Computed properties of VSnIrS6 (Cm)

This crystal was derived from VSnPtS6 (Cm; itself made from SnS2 by substitution) by replacing Pt by Ir.

Method
We optimised the atoms and lattice with plane-wave r2SCAN+D3(BJ) in VASP, keeping the symmetry. We then ran the hybrid HSE06+D3(BJ) (VASP) and the hybrid N12-SX (VASP) on the result. For comparison we relaxed it with rev-vdW-DF2 (VASP).

Computing times, on virtual CPUs of a shared Intel Xeon server
Method | k-points | One run
r2SCAN+D3(BJ) (VASP) | 8×8×4 | not given
r2SCAN+D3(BJ) (GPAW) | 8×8×4 | 16 min on 8 CPUs
rev-vdW-DF2 (VASP) | 8×8×4 | not given
OFR2 (VASP) | 8×8×4 | not given
N12-SX (VASP) | 5×5×2 | not given
HSE06+D3(BJ) (VASP) | 5×5×2 | not given
PBEsol+DMFT (w2dynamics) | 10×10×4 | not given
One run is the wall time to compute the 9-atom cell from scratch, at fixed geometry with those k-points, plus any analysis of its bands, orbitals and charges, which differs between methods. DMFT's k-points and times are for primitive cells, which can have fewer atoms, and one run covers its bands and all the iterations of its loop.

Spin-orbit coupling is left out of the properties listed below, though the crystal holds Ir. The formation energy's elemental references include the S8 molecule. N12-SX is a screened hybrid of the Minnesota family, on a nonseparable gradient form that was fitted to molecules and solids.

Structure
{"space_group": "Cm (No. 8)", "abc_angstrom": [13.082, 3.481, 8.056], "angles": [90, 107.21, 90], "sites": [["S", "2a", 0.5289, 0, 0.7969], ["S", "2a", 0.1519, 0, 0.5519], ["S", "2a", 0.8651, 0, 0.4982], ["S", "2a", 0.4691, 0, 0.1621], ["S", "2a", 0.1773, 0, 0.1141], ["S", "2a", 0.8001, 0, 0.858], ["V", "2a", 0.3537, 0, 0.7113], ["Sn", "2a", 0.6681, 0, 0.3383], ["Ir", "2a", 0.9858, 0, 0.9692]]}

Sn has 6 S at 2.50 to 2.57 Å.

Properties
Method | Band gap (eV) | Formation energy (eV/atom) | Volume per atom (Å³)
r2SCAN+D3(BJ) | 0.25 | −0.717 | 19.47
HSE06+D3(BJ) | 0.91 | n/a | n/a
rev-vdW-DF2 | 0.06 | −0.671 | 19.39
N12-SX | 0.94 | n/a | n/a

Dynamical mean-field theory (PBEsol+DMFT in w2dynamics; U = 4.9 eV and J = 0.64 eV on V d; a static U of 3 eV on S p) describes the paramagnet at 600 K. Such results depend on U and J, and some true Mott insulators stay metals. The paramagnet is a semimetal, or has a gap too narrow to survive at this temperature. It has no large unscreened d moment.